Relaxed structures: MgCdHg2Se4

One point defect at a time was put into MgCdHg2Se4: Mg vacancy; Li interstitial; O interstitial. The perfect cell has 32 atoms. Its lattice was held, and the atoms relaxed.

A neutral Mg vacancy in MgCdHg2Se4 (P3m1), 32-atom cell, spin-polarized, relaxed in r2SCAN (VASP):
{"group": "P3m1", "cell": {"a": 8.663, "c": 14.101}, "sites": [["Cd", "1b", "1/3", "2/3", 0.9905], ["Cd", "3d", 0.3215, 0.1607, 0.9899], ["Hg", "1a", 0, 0, 0.2534], ["Hg", "1b", "1/3", "2/3", 0.5055], ["Hg", "3d", 0.3325, 0.1663, 0.518], ["Hg", "3d", 0.5004, 0.0009, 0.2498], ["Mg", "3d", 0.5012, 0.0025, 0.7466], ["Se", "1a", 0, 0, 0.4411], ["Se", "1a", 0, 0, 0.9182], ["Se", "1b", "1/3", "2/3", 0.1826], ["Se", "1b", "1/3", "2/3", 0.6951], ["Se", "3d", 0.3311, 0.1656, 0.7002], ["Se", "3d", 0.3314, 0.1657, 0.1822], ["Se", "3d", 0.5009, 0.0018, 0.9317], ["Se", "3d", 0.5016, 0.0032, 0.439]]}

A neutral Mg vacancy in MgCdHg2Se4 (P3m1), 32-atom cell, spin-polarized, relaxed in PBEsol (VASP):
{"group": "P3m1", "cell": {"a": 8.621, "c": 13.992}, "sites": [["Cd", "1b", "1/3", "2/3", 0.9897], ["Cd", "3d", 0.3195, 0.1597, 0.9901], ["Hg", "1a", 0, 0, 0.2541], ["Hg", "1b", "1/3", "2/3", 0.506], ["Hg", "3d", 0.3338, 0.1669, 0.518], ["Hg", "3d", 0.5004, 0.0008, 0.2493], ["Mg", "3d", 0.5029, 0.0057, 0.745], ["Se", "1a", 0, 0, 0.4419], ["Se", "1a", 0, 0, 0.915], ["Se", "1b", "1/3", "2/3", 0.1826], ["Se", "1b", "1/3", "2/3", 0.6952], ["Se", "3d", 0.3221, 0.161, 0.701], ["Se", "3d", 0.331, 0.1655, 0.1827], ["Se", "3d", 0.5013, 0.0026, 0.9327], ["Se", "3d", 0.5016, 0.0032, 0.4393]]}

A neutral Li interstitial in MgCdHg2Se4 (P3m1), 32-atom cell, relaxed in r2SCAN (VASP):
33
Lattice="8.6635 0 0 -4.3317 7.5028 0 0 0 14.1007" pbc="T T T"
Se 6.527 1.299 2.523
Se 2.19 1.258 2.647
Se -0.017 5.075 2.65
Se 4.386 5.068 2.647
Hg 2.182 3.8 3.385
Hg -0.051 0.089 3.54
Hg 4.436 0.098 3.537
Hg 6.516 3.709 3.54
Li -2.129 6.298 5.228
Se 2.189 3.8 6.144
Se 0.074 0.021 6.249
Se 4.318 0.026 6.25
Se -2.141 3.851 6.25
Hg 6.531 1.299 7.171
Hg 2.195 1.409 7.243
Hg 0.121 4.998 7.244
Hg 4.26 4.994 7.243
Se 2.189 1.311 9.905
Se 6.521 1.3 9.865
Se 0.033 5.046 9.906
Se 4.344 5.044 9.905
Mg 0.022 0.048 10.587
Mg 4.355 0.05 10.587
Mg -2.143 3.8 10.587
Mg 2.188 3.8 10.654
Se 0.04 0.038 13.154
Se 4.338 0.04 13.155
Se -2.143 3.818 13.154
Se 2.186 3.8 13.221
Cd 6.521 1.298 13.941
Cd 2.188 1.29 14.085
Cd 0.013 5.056 14.087
Cd 4.361 5.053 14.085

A neutral Li interstitial in MgCdHg2Se4 (P3m1), 32-atom cell, relaxed in PBEsol (VASP):
33
Lattice="8.6209 0 0 -4.3105 7.466 0 0 0 13.9918" pbc="T T T"
Se 6.491 1.295 2.514
Se 2.18 1.267 2.642
Se 0.005 5.038 2.642
Se 4.354 5.034 2.642
Hg -0.044 0.085 3.491
Hg 4.407 0.088 3.495
Hg -2.129 3.705 3.495
Hg 2.177 3.778 3.454
Li -2.128 6.278 5.069
Se 2.178 3.782 6.149
Se 0.054 0.032 6.192
Se 4.306 0.034 6.194
Se -2.132 3.816 6.194
Hg 6.491 1.294 7.123
Hg 2.179 1.362 7.162
Hg 0.082 4.994 7.162
Hg 4.274 4.993 7.162
Se 2.179 1.301 9.81
Se 6.49 1.293 9.787
Se 0.031 5.021 9.81
Se 4.326 5.021 9.81
Mg 0.027 0.045 10.509
Mg 4.331 0.046 10.509
Mg -2.131 3.785 10.509
Mg 2.179 3.781 10.558
Se 0.041 0.036 13.079
Se 4.315 0.036 13.079
Se -2.132 3.801 13.079
Se 2.178 3.78 13.13
Cd 6.489 1.291 13.84
Cd 2.178 1.288 13.985
Cd 0.02 5.026 13.985
Cd 4.337 5.025 13.985

A neutral O interstitial in MgCdHg2Se4 (P3m1), 32-atom cell, relaxed in r2SCAN (VASP):
33
Lattice="8.6635 0 0 -4.3317 7.5028 0 0 0 14.1007" pbc="T T T"
Se 6.516 1.219 2.587
Se 2.078 1.256 2.577
Se 4.37 5.009 2.565
Se 0.048 5.054 2.622
Hg -2.098 3.736 3.406
Hg 4.266 0.1 3.476
Hg 2.242 3.748 3.491
Hg 4.296 7.448 3.615
Se 4.38 0.107 6.146
Se 6.317 3.756 6.118
Se 2.116 3.776 6.158
Se -4.291 7.439 6.262
Hg -0.199 5.029 6.751
Hg 2.207 1.285 7.118
Hg 6.617 1.318 7.112
Hg 4.169 4.968 7.366
Se 0.428 5.569 9.361
Se 2.098 1.294 9.803
Se 6.559 1.269 9.797
Se 4.409 4.875 9.968
O -0.062 4.134 10.426
Mg 4.334 7.424 10.519
Mg 4.314 0.31 10.606
Mg -1.947 3.701 10.637
Mg 1.898 3.741 10.618
Se -0.005 0.011 13.097
Se -0.02 7.485 13.139
Se 6.48 3.734 13.2
Se 2.163 3.766 13.172
Cd 6.493 1.22 14.029
Cd 2.149 1.255 14.018
Cd 4.324 5.033 14.005
Cd -0.015 4.972 14.062

A neutral O interstitial in MgCdHg2Se4 (P3m1), 32-atom cell, relaxed in PBEsol (VASP):
33
Lattice="8.6209 0 0 -4.3105 7.466 0 0 0 13.9918" pbc="T T T"
Se 2.08 1.249 2.566
Se 6.507 1.257 2.578
Se 0.023 5.016 2.604
Se 4.325 4.978 2.558
Hg 4.289 0.089 3.38
Hg 2.188 3.729 3.464
Hg -2.132 3.753 3.454
Hg 4.287 7.417 3.558
Se 4.305 0.152 6.046
Se 2.13 3.772 6.114
Se 6.367 3.768 6.126
Se 4.315 7.416 6.199
Hg -0.115 5.077 6.749
Hg 6.503 1.282 7.033
Hg 2.132 1.296 7.055
Hg 4.21 4.958 7.268
Se 0.507 5.586 9.32
Se 2.056 1.242 9.714
Se 6.513 1.231 9.698
Se 4.379 4.791 9.872
O -0.041 4.104 10.301
Mg 4.282 7.327 10.429
Mg -1.924 3.672 10.516
Mg 1.908 3.684 10.529
Mg 4.271 0.327 10.57
Se 4.296 7.465 13.01
Se 2.16 3.74 13.085
Se 6.452 3.715 13.086
Se -0.022 7.449 13.096
Cd 2.12 1.246 13.916
Cd 6.466 1.225 13.928
Cd 4.315 4.998 13.906
Cd -0.013 4.932 13.951
